Relaxed structures: NaAgClBr

The amount of Pb in NaAgClBr was varied, by putting it in place of one Ag atom in cells of 28 and 16 atoms. In each cell the atoms and the lattice relaxed.

Pb substituting for Ag in NaAgClBr (R3m), 14.3% Pb, relaxed in PBE (VASP):
{"group": "R3", "cell": {"a": 11.103, "c": 20.189}, "sites": [["Ag", "9b", 0.0411, 0.2277, 0.7368], ["Ag", "9b", 0.1384, 0.6997, 0.0711], ["Br", "3a", 0, 0, 0.8194], ["Br", "9b", 0.0363, 0.236, 0.4818], ["Br", "9b", 0.1404, 0.715, 0.8218], ["Cl", "3a", 0, 0, 0.3206], ["Cl", "9b", 0.0517, 0.2373, 0.9818], ["Cl", "9b", 0.1375, 0.7058, 0.3218], ["Na", "3a", 0, 0, 0.5781], ["Na", "9b", 0.0531, 0.2407, 0.2492], ["Na", "9b", 0.1458, 0.7242, 0.574], ["Pb", "3a", 0, 0, 0.0668]]}

Pb substituting for Ag in NaAgClBr (R3m), 25% Pb, relaxed in PBE (VASP):
{"group": "R3m", "cell": {"a": 8.462, "c": 21.023}, "sites": [["Ag", "9b", 0.0281, 0.5141, 0.5068], ["Br", "3a", 0, 0, 0.2127], ["Br", "9b", 0.0013, 0.5007, 0.2559], ["Cl", "3a", 0, 0, 0.7573], ["Cl", "9b", 0.1791, 0.3582, 0.07], ["Na", "3a", 0, 0, 0.0205], ["Na", "9b", 0.1716, 0.3433, 0.3395], ["Pb", "3a", 0, 0, 0.493]]}
